Relaxed structures: CuHg2AlSe4

In CuHg2AlSe4, one Al atom in 4 was replaced by Ga, In or Pb. All runs used one cell of 32 atoms, in which the atoms and the lattice relaxed.

CuHg2AlSe4 (I-4), relaxed in r2SCAN+rVV10+SOC:
{"group": "I-4", "cell": {"a": 5.874, "c": 11.456}, "sites": [["Al", "2c", 0, 0.5, 0.25], ["Cu", "2a", 0, 0, 0], ["Hg", "2b", 0, 0, 0.5], ["Hg", "2d", 0, 0.5, 0.75], ["Se", "8g", 0.2114, 0.2505, 0.1242]]}

CuHg2AlSe4 (I-4), relaxed in CAM-B3LYP:
{"group": "I-4", "cell": {"a": 5.908, "c": 11.722}, "sites": [["Al", "2c", 0, 0.5, 0.25], ["Cu", "2a", 0, 0, 0], ["Hg", "2b", 0, 0, 0.5], ["Hg", "2d", 0, 0.5, 0.75], ["Se", "8g", 0.2149, 0.2555, 0.1266]]}

Ga substituting for Al in CuHg2AlSe4 (I-4), 1 in 4, relaxed in r2SCAN:
{"group": "I-4", "cell": {"a": 8.375, "c": 23.058}, "sites": [["Al", "2a", 0, 0, 0], ["Al", "2b", 0, 0, 0.5], ["Al", "2c", 0, 0.5, 0.25], ["Cu", "8g", 0.2494, 0.2503, 0.3754], ["Ga", "2d", 0, 0.5, 0.75], ["Hg", "4e", 0, 0, 0.2495], ["Hg", "4f", 0, 0.5, 0.5004], ["Hg", "8g", 0.2497, 0.2502, 0.1254], ["Se", "8g", 0.019, 0.771, 0.5628], ["Se", "8g", 0.0193, 0.7704, 0.0626], ["Se", "8g", 0.0197, 0.2704, 0.3127], ["Se", "8g", 0.0204, 0.2691, 0.8136]]}

Ga substituting for Al in CuHg2AlSe4 (I-4), 1 in 4, relaxed in PBEsol:
{"group": "I-4", "cell": {"a": 8.311, "c": 22.967}, "sites": [["Al", "2a", 0, 0, 0], ["Al", "2b", 0, 0, 0.5], ["Al", "2c", 0, 0.5, 0.25], ["Cu", "8g", 0.2495, 0.25, 0.3753], ["Ga", "2d", 0, 0.5, 0.75], ["Hg", "4e", 0, 0, 0.2494], ["Hg", "4f", 0, 0.5, 0.5003], ["Hg", "8g", 0.2495, 0.2502, 0.1253], ["Se", "8g", 0.0194, 0.7689, 0.5634], ["Se", "8g", 0.0201, 0.7684, 0.0632], ["Se", "8g", 0.0202, 0.2683, 0.3132], ["Se", "8g", 0.0207, 0.2674, 0.8141]]}

Ga substituting for Al in CuHg2AlSe4 (I-4), 1 in 4, relaxed in r2SCAN+rVV10+SOC:
{"group": "I-4", "cell": {"a": 8.312, "c": 22.915}, "sites": [["Al", "2a", 0, 0, 0], ["Al", "2b", 0, 0, 0.5], ["Al", "2c", 0, 0.5, 0.25], ["Cu", "8g", 0.2494, 0.2502, 0.3754], ["Ga", "2d", 0, 0.5, 0.75], ["Hg", "4e", 0, 0, 0.2495], ["Hg", "4f", 0, 0.5, 0.5003], ["Hg", "8g", 0.2497, 0.25, 0.1255], ["Se", "8g", 0.0184, 0.7698, 0.563], ["Se", "8g", 0.0188, 0.7693, 0.0628], ["Se", "8g", 0.0193, 0.2693, 0.3128], ["Se", "8g", 0.02, 0.2681, 0.8136]]}

Ga substituting for Al in CuHg2AlSe4 (I-4), 1 in 4, relaxed in HSE06:
{"group": "I-4", "cell": {"a": 8.351, "c": 23.318}, "sites": [["Al", "2a", 0, 0, 0], ["Al", "2b", 0, 0, 0.5], ["Al", "2c", 0, 0.5, 0.25], ["Cu", "8g", 0.2496, 0.2498, 0.3753], ["Ga", "2d", 0, 0.5, 0.75], ["Hg", "4e", 0, 0, 0.2496], ["Hg", "4f", 0, 0.5, 0.5003], ["Hg", "8g", 0.2493, 0.2506, 0.1251], ["Se", "8g", 0.0158, 0.7701, 0.5622], ["Se", "8g", 0.0166, 0.2696, 0.3121], ["Se", "8g", 0.0166, 0.7696, 0.062], ["Se", "8g", 0.0167, 0.2683, 0.8129]]}

Ga substituting for Al in CuHg2AlSe4 (I-4), 1 in 4, relaxed in CAM-B3LYP:
{"group": "I-4", "cell": {"a": 8.359, "c": 23.449}, "sites": [["Al", "2a", 0, 0, 0], ["Al", "2b", 0, 0, 0.5], ["Al", "2c", 0, 0.5, 0.25], ["Cu", "8g", 0.2497, 0.7503, 0.6248], ["Ga", "2d", 0, 0.5, 0.75], ["Hg", "4e", 0, 0, 0.2498], ["Hg", "4f", 0, 0.5, 0.5002], ["Hg", "8g", 0.2494, 0.7495, 0.375], ["Se", "8g", 0.0144, 0.7705, 0.5617], ["Se", "8g", 0.0149, 0.2687, 0.8123], ["Se", "8g", 0.0149, 0.2702, 0.3116], ["Se", "8g", 0.0151, 0.7701, 0.0616]]}

In substituting for Al in CuHg2AlSe4 (I-4), 1 in 4, relaxed in r2SCAN:
{"group": "I-4", "cell": {"a": 8.405, "c": 23.244}, "sites": [["Al", "2a", 0, 0, 0], ["Al", "2b", 0, 0, 0.5], ["Al", "2c", 0, 0.5, 0.25], ["Cu", "8g", 0.2443, 0.2546, 0.3774], ["Hg", "4e", 0, 0, 0.2494], ["Hg", "4f", 0, 0.5, 0.5045], ["Hg", "8g", 0.2455, 0.2544, 0.1241], ["In", "2d", 0, 0.5, 0.75], ["Se", "8g", 0.0186, 0.774, 0.5637], ["Se", "8g", 0.0188, 0.7665, 0.0601], ["Se", "8g", 0.02, 0.2704, 0.3124], ["Se", "8g", 0.021, 0.2562, 0.8185]]}

In substituting for Al in CuHg2AlSe4 (I-4), 1 in 4, relaxed in PBEsol:
{"group": "I-4", "cell": {"a": 8.34, "c": 23.137}, "sites": [["Al", "2a", 0, 0, 0], ["Al", "2b", 0, 0, 0.5], ["Al", "2c", 0, 0.5, 0.25], ["Cu", "8g", 0.2441, 0.2543, 0.3773], ["Hg", "4e", 0, 0, 0.2495], ["Hg", "4f", 0, 0.5, 0.5041], ["Hg", "8g", 0.2462, 0.2536, 0.1242], ["In", "2d", 0, 0.5, 0.75], ["Se", "8g", 0.0192, 0.7647, 0.0608], ["Se", "8g", 0.0192, 0.7718, 0.5642], ["Se", "8g", 0.0203, 0.2683, 0.313], ["Se", "8g", 0.0219, 0.2547, 0.8188]]}

In substituting for Al in CuHg2AlSe4 (I-4), 1 in 4, relaxed in r2SCAN+rVV10+SOC:
{"group": "I-4", "cell": {"a": 8.341, "c": 23.099}, "sites": [["Al", "2a", 0, 0, 0], ["Al", "2b", 0, 0, 0.5], ["Al", "2c", 0, 0.5, 0.25], ["Cu", "8g", 0.244, 0.2546, 0.3775], ["Hg", "4e", 0, 0, 0.2497], ["Hg", "4f", 0, 0.5, 0.5049], ["Hg", "8g", 0.2453, 0.2542, 0.1243], ["In", "2d", 0, 0.5, 0.75], ["Se", "8g", 0.0178, 0.7731, 0.564], ["Se", "8g", 0.0182, 0.7651, 0.0601], ["Se", "8g", 0.0197, 0.2693, 0.3125], ["Se", "8g", 0.0208, 0.2551, 0.8186]]}

In substituting for Al in CuHg2AlSe4 (I-4), 1 in 4, relaxed in HSE06:
{"group": "I-4", "cell": {"a": 8.384, "c": 23.462}, "sites": [["Al", "2a", 0, 0, 0], ["Al", "2b", 0, 0, 0.5], ["Al", "2c", 0, 0.5, 0.25], ["Cu", "8g", 0.2447, 0.2533, 0.377], ["Hg", "4e", 0, 0, 0.2492], ["Hg", "4f", 0, 0.5, 0.5038], ["Hg", "8g", 0.2452, 0.2548, 0.1239], ["In", "2d", 0, 0.5, 0.75], ["Se", "8g", 0.015, 0.7728, 0.5629], ["Se", "8g", 0.0165, 0.7663, 0.0598], ["Se", "8g", 0.0166, 0.2694, 0.3118], ["Se", "8g", 0.0171, 0.2561, 0.8175]]}

In substituting for Al in CuHg2AlSe4 (I-4), 1 in 4, relaxed in CAM-B3LYP:
{"group": "I-4", "cell": {"a": 8.394, "c": 23.588}, "sites": [["Al", "2a", 0, 0, 0], ["Al", "2b", 0, 0, 0.5], ["Al", "2c", 0, 0.5, 0.25], ["Cu", "8g", 0.2452, 0.253, 0.3768], ["Hg", "4e", 0, 0, 0.2495], ["Hg", "4f", 0, 0.5, 0.5033], ["Hg", "8g", 0.2454, 0.7456, 0.3764], ["In", "2d", 0, 0.5, 0.75], ["Se", "8g", 0.0138, 0.7729, 0.5623], ["Se", "8g", 0.0147, 0.2701, 0.3114], ["Se", "8g", 0.0152, 0.2566, 0.8168], ["Se", "8g", 0.0152, 0.7672, 0.0595]]}

Pb substituting for Al in CuHg2AlSe4 (I-4), 1 in 4, relaxed in r2SCAN:
{"group": "I-4", "cell": {"a": 8.425, "c": 23.464}, "sites": [["Al", "2a", 0, 0, 0], ["Al", "2b", 0, 0, 0.5], ["Al", "2c", 0, 0.5, 0.25], ["Cu", "8g", 0.2422, 0.7434, 0.121], ["Hg", "4e", 0, 0, 0.2501], ["Hg", "4f", 0, 0.5, 0.5085], ["Hg", "8g", 0.241, 0.2576, 0.1232], ["Pb", "2d", 0, 0.5, 0.75], ["Se", "8g", 0.0174, 0.7771, 0.5645], ["Se", "8g", 0.019, 0.7624, 0.0574], ["Se", "8g", 0.0209, 0.2708, 0.3123], ["Se", "8g", 0.0212, 0.241, 0.8234]]}

Pb substituting for Al in CuHg2AlSe4 (I-4), 1 in 4, relaxed in PBEsol:
{"group": "I-4", "cell": {"a": 8.361, "c": 23.321}, "sites": [["Al", "2a", 0, 0, 0], ["Al", "2b", 0, 0, 0.5], ["Al", "2c", 0, 0.5, 0.25], ["Cu", "8g", 0.2426, 0.2568, 0.3786], ["Hg", "4e", 0, 0, 0.2506], ["Hg", "4f", 0, 0.5, 0.5072], ["Hg", "8g", 0.2427, 0.2563, 0.1231], ["Pb", "2d", 0, 0.5, 0.75], ["Se", "8g", 0.0184, 0.7745, 0.5649], ["Se", "8g", 0.0195, 0.7612, 0.0585], ["Se", "8g", 0.0207, 0.2689, 0.313], ["Se", "8g", 0.0219, 0.24, 0.8232]]}

Pb substituting for Al in CuHg2AlSe4 (I-4), 1 in 4, relaxed in r2SCAN+rVV10+SOC:
{"group": "I-4", "cell": {"a": 8.358, "c": 23.312}, "sites": [["Al", "2a", 0, 0, 0], ["Al", "2b", 0, 0, 0.5], ["Al", "2c", 0, 0.5, 0.25], ["Cu", "8g", 0.2423, 0.7431, 0.1209], ["Hg", "4e", 0, 0, 0.2507], ["Hg", "4f", 0, 0.5, 0.5089], ["Hg", "8g", 0.2407, 0.2574, 0.1235], ["Pb", "2d", 0, 0.5, 0.75], ["Se", "8g", 0.0165, 0.7763, 0.5649], ["Se", "8g", 0.0183, 0.7609, 0.0574], ["Se", "8g", 0.0208, 0.2698, 0.3125], ["Se", "8g", 0.0209, 0.2399, 0.8233]]}
